Relaxed structures: HfSiO4

A uniaxial stress strained HfSiO4 along [010]. Positive strain is tensile. Indices refer to the conventional cell of the ordered crystal (P2). The atoms and the rest of the lattice relaxed, so that the only stress is the imposed one.

HfSiO4 (P2), unstable to distortion according to a learned potential, relaxed in r2SCAN (VASP):
{"group": "P2", "cell": {"a": 5.694, "b": 6.156, "c": 9.469, "beta": 92.04}, "sites": [["Hf", "1a", 0, 0.9886, 0], ["Hf", "1b", 0, 0.3077, 0.5], ["Hf", "1c", 0.5, 0.3723, 0], ["O", "2e", 0.084, 0.8215, 0.1672], ["O", "2e", 0.1, 0.4998, 0.3526], ["O", "2e", 0.2463, 0.181, 0.949], ["O", "2e", 0.2779, 0.1309, 0.5437], ["O", "2e", 0.4143, 0.8259, 0.3703], ["O", "2e", 0.4295, 0.5434, 0.164], ["Si", "1d", 0.5, 0.9815, 0.5], ["Si", "2e", 0.256, 0.6725, 0.2664]]}

HfSiO4 (P2), -0.75% uniaxial strain along [010], relaxed in r2SCAN (VASP):
{"group": "P2", "cell": {"a": 5.716, "b": 6.109, "c": 9.495, "beta": 92.04}, "sites": [["Hf", "1a", 0, 0.9887, 0], ["Hf", "1b", 0, 0.3072, 0.5], ["Hf", "1c", 0.5, 0.3722, 0], ["O", "2e", 0.0847, 0.8226, 0.1675], ["O", "2e", 0.0996, 0.4992, 0.3523], ["O", "2e", 0.2463, 0.1811, 0.9488], ["O", "2e", 0.2783, 0.1313, 0.5438], ["O", "2e", 0.4144, 0.8255, 0.3705], ["O", "2e", 0.4287, 0.5431, 0.1639], ["Si", "1d", 0.5, 0.9816, 0.5], ["Si", "2e", 0.256, 0.6724, 0.2664]]}

HfSiO4 (P2), -0.75% uniaxial strain along [010], relaxed in PBEsol (VASP):
{"group": "P2", "cell": {"a": 5.727, "b": 6.118, "c": 9.527, "beta": 91.96}, "sites": [["Hf", "1a", 0, 0.9892, 0], ["Hf", "1b", 0, 0.308, 0.5], ["Hf", "1c", 0.5, 0.3711, 0], ["O", "2e", 0.085, 0.8236, 0.1668], ["O", "2e", 0.0976, 0.4997, 0.3524], ["O", "2e", 0.2465, 0.1807, 0.949], ["O", "2e", 0.2772, 0.1322, 0.5432], ["O", "2e", 0.4161, 0.8253, 0.3699], ["O", "2e", 0.4283, 0.5411, 0.1635], ["Si", "1d", 0.5, 0.9819, 0.5], ["Si", "2e", 0.2557, 0.6723, 0.2661]]}

HfSiO4 (P2), -1.5% uniaxial strain along [010], relaxed in r2SCAN (VASP):
{"group": "P2", "cell": {"a": 5.738, "b": 6.063, "c": 9.521, "beta": 92.04}, "sites": [["Hf", "1a", 0, 0.9889, 0], ["Hf", "1b", 0, 0.3066, 0.5], ["Hf", "1c", 0.5, 0.3722, 0], ["O", "2e", 0.0853, 0.8237, 0.1678], ["O", "2e", 0.0991, 0.4986, 0.352], ["O", "2e", 0.2463, 0.1812, 0.9486], ["O", "2e", 0.2786, 0.1316, 0.5439], ["O", "2e", 0.4144, 0.8251, 0.3707], ["O", "2e", 0.4279, 0.5427, 0.1639], ["Si", "1d", 0.5, 0.9818, 0.5], ["Si", "2e", 0.2558, 0.6723, 0.2664]]}

HfSiO4 (P2), -1.5% uniaxial strain along [010], relaxed in PBEsol (VASP):
{"group": "P2", "cell": {"a": 5.746, "b": 6.072, "c": 9.555, "beta": 91.95}, "sites": [["Hf", "1a", 0, 0.9891, 0], ["Hf", "1b", 0, 0.3076, 0.5], ["Hf", "1c", 0.5, 0.3713, 0], ["O", "2e", 0.0854, 0.8244, 0.167], ["O", "2e", 0.0974, 0.499, 0.3521], ["O", "2e", 0.2464, 0.1808, 0.949], ["O", "2e", 0.2775, 0.1325, 0.5435], ["O", "2e", 0.4159, 0.825, 0.3701], ["O", "2e", 0.428, 0.5411, 0.1635], ["Si", "1d", 0.5, 0.9821, 0.5], ["Si", "2e", 0.2557, 0.6723, 0.2661]]}

HfSiO4 (P2), -2.25% uniaxial strain along [010], relaxed in r2SCAN (VASP):
{"group": "P2", "cell": {"a": 5.758, "b": 6.017, "c": 9.547, "beta": 92.02}, "sites": [["Hf", "1a", 0, 0.9888, 0], ["Hf", "1b", 0, 0.3061, 0.5], ["Hf", "1c", 0.5, 0.3722, 0], ["O", "2e", 0.0859, 0.8248, 0.1681], ["O", "2e", 0.099, 0.4979, 0.3517], ["O", "2e", 0.2462, 0.1812, 0.9485], ["O", "2e", 0.279, 0.1319, 0.5442], ["O", "2e", 0.4143, 0.8247, 0.3708], ["O", "2e", 0.4275, 0.5426, 0.1638], ["Si", "1d", 0.5, 0.9819, 0.5], ["Si", "2e", 0.2559, 0.6723, 0.2664]]}

HfSiO4 (P2), -2.25% uniaxial strain along [010], relaxed in PBEsol (VASP):
{"group": "P2", "cell": {"a": 5.767, "b": 6.026, "c": 9.582, "beta": 91.92}, "sites": [["Hf", "1a", 0, 0.989, 0], ["Hf", "1b", 0, 0.3071, 0.5], ["Hf", "1c", 0.5, 0.3713, 0], ["O", "2e", 0.086, 0.8254, 0.1673], ["O", "2e", 0.0973, 0.4984, 0.3518], ["O", "2e", 0.2464, 0.1808, 0.9488], ["O", "2e", 0.2778, 0.1328, 0.5437], ["O", "2e", 0.4159, 0.8247, 0.3702], ["O", "2e", 0.4277, 0.541, 0.1635], ["Si", "1d", 0.5, 0.9823, 0.5], ["Si", "2e", 0.2558, 0.6722, 0.266]]}

HfSiO4 (P2), -2.25% uniaxial strain along [010], other dimensions held, relaxed in r2SCAN (VASP):
{"group": "P2", "cell": {"a": 5.694, "b": 6.017, "c": 9.469, "beta": 92.04}, "sites": [["Hf", "1a", 0, 0.9893, 0], ["Hf", "1b", 0, 0.3037, 0.5], ["Hf", "1c", 0.5, 0.3744, 0], ["O", "2e", 0.0787, 0.823, 0.169], ["O", "2e", 0.0972, 0.4935, 0.3499], ["O", "2e", 0.2462, 0.1824, 0.9467], ["O", "2e", 0.2803, 0.132, 0.5487], ["O", "2e", 0.409, 0.8256, 0.3717], ["O", "2e", 0.4305, 0.5469, 0.1641], ["Si", "1d", 0.5, 0.9824, 0.5], ["Si", "2e", 0.253, 0.6718, 0.2664]]}

HfSiO4 (P2), -2.25% uniaxial strain along [010], other dimensions held, relaxed in PBEsol (VASP):
{"group": "P2", "cell": {"a": 5.704, "b": 6.026, "c": 9.503, "beta": 91.93}, "sites": [["Hf", "1a", 0, 0.9896, 0], ["Hf", "1b", 0, 0.305, 0.5], ["Hf", "1c", 0.5, 0.373, 0], ["O", "2e", 0.0798, 0.8242, 0.1682], ["O", "2e", 0.095, 0.4947, 0.3501], ["O", "2e", 0.2464, 0.1818, 0.9466], ["O", "2e", 0.2789, 0.1327, 0.5478], ["O", "2e", 0.4117, 0.8252, 0.3709], ["O", "2e", 0.4304, 0.5444, 0.1638], ["Si", "1d", 0.5, 0.9826, 0.5], ["Si", "2e", 0.2532, 0.6718, 0.266]]}
